Relaxed structures: HfSTe

One point defect at a time was put into a sheet of HfSTe: S vacancy; Hf vacancy. The perfect cell has 36 atoms. Its lattice was held, and the atoms relaxed.

A sheet of HfSTe, relaxed in PBE (GPAW):
36
Lattice="11.4056 6.585 0 -11.4056 6.585 0 0 0 16.2338" pbc="T T F"
Te 0 0 6.513
Te -5.703 3.293 6.513
Te -1.901 3.293 6.513
Te 1.901 3.293 6.513
Te 5.703 3.293 6.513
Te -7.604 6.585 6.513
Te -3.802 6.585 6.513
Te 0 6.585 6.513
Te 3.802 6.585 6.513
Te 7.604 6.585 6.513
Te -1.901 9.878 6.513
Te 1.901 9.878 6.513
Hf -1.901 1.098 8.416
Hf 1.901 1.098 8.416
Hf -7.604 4.39 8.416
Hf -3.802 4.39 8.416
Hf 0 4.39 8.416
Hf 3.802 4.39 8.416
Hf 7.604 4.39 8.416
Hf -5.703 7.683 8.416
Hf -1.901 7.683 8.416
Hf 1.901 7.683 8.416
Hf 5.703 7.683 8.416
Hf 0 10.975 8.416
S -3.802 2.195 9.715
S 0 2.195 9.715
S 3.802 2.195 9.715
S -9.505 5.488 9.715
S -5.703 5.488 9.715
S -1.901 5.488 9.715
S 1.901 5.488 9.715
S 5.703 5.488 9.715
S 9.505 5.488 9.715
S -3.802 8.78 9.715
S 0 8.78 9.715
S 3.802 8.78 9.715

A neutral S vacancy in a sheet of HfSTe, 36-atom cell, relaxed in PBE (GPAW):
35
Lattice="11.4056 6.585 0 -11.4056 6.585 0 0 0 16.2338" pbc="T T F"
Te -7.422 6.48 6.396
Te 7.422 6.48 6.396
Te 0 6.795 6.396
Te -3.776 6.58 6.539
Te 3.776 6.58 6.539
Te -5.72 9.858 6.539
Te -1.909 9.902 6.539
Te 1.909 9.902 6.539
Te 5.72 9.858 6.539
Te 0 0.06 6.598
Te -1.849 3.263 6.598
Te 1.849 3.263 6.598
Hf 0 4.784 8.184
Hf -9.163 7.486 8.184
Hf 9.163 7.486 8.184
Hf -3.759 4.365 8.445
Hf 3.759 4.365 8.445
Hf -5.607 7.648 8.449
Hf 5.607 7.648 8.449
Hf -1.919 7.783 8.449
Hf 1.919 7.783 8.449
Hf -3.879 10.909 8.449
Hf 3.879 10.909 8.449
Hf 0 11.025 8.445
S -9.447 5.518 9.708
S -1.846 5.522 9.708
S 1.846 5.522 9.708
S 9.447 5.518 9.708
S -7.601 8.715 9.708
S 7.601 8.715 9.708
S -5.647 5.455 9.765
S 5.647 5.455 9.765
S -3.802 8.78 9.836
S 0 8.844 9.765
S 3.802 8.78 9.836

A neutral Hf vacancy in a sheet of HfSTe, 36-atom cell, relaxed in PBE (GPAW):
35
Lattice="11.4056 6.585 0 -11.4056 6.585 0 0 0 16.2338" pbc="T T F"
Te -5.777 3.362 6.447
Te 0.023 6.486 6.447
Te 3.779 6.486 6.447
Te -3.899 6.614 6.447
Te 7.701 6.614 6.447
Te -1.827 9.947 6.447
Te -1.9 3.292 6.504
Te 5.702 3.292 6.504
Te 1.901 9.879 6.504
Te 0.101 0.058 6.578
Te 1.901 3.176 6.578
Te -7.705 6.643 6.578
Hf -1.901 7.683 8.311
Hf 5.703 7.683 8.311
Hf -3.846 4.415 8.374
Hf 7.648 4.415 8.374
Hf 1.901 7.632 8.374
Hf -1.829 1.16 8.51
Hf -0.018 4.296 8.51
Hf 3.82 4.296 8.51
Hf -5.775 7.745 8.51
Hf 0.09 11.006 8.51
Hf 3.712 11.006 8.51
S -1.96 5.533 9.647
S 5.762 5.533 9.647
S -0.01 8.706 9.647
S 3.812 8.706 9.647
S -3.733 8.808 9.647
S 7.535 8.808 9.647
S -5.712 5.493 9.715
S 1.901 5.477 9.715
S 9.513 5.493 9.715
S -0.182 2.3 9.852
S 3.984 2.3 9.852
S 1.901 11.862 9.852
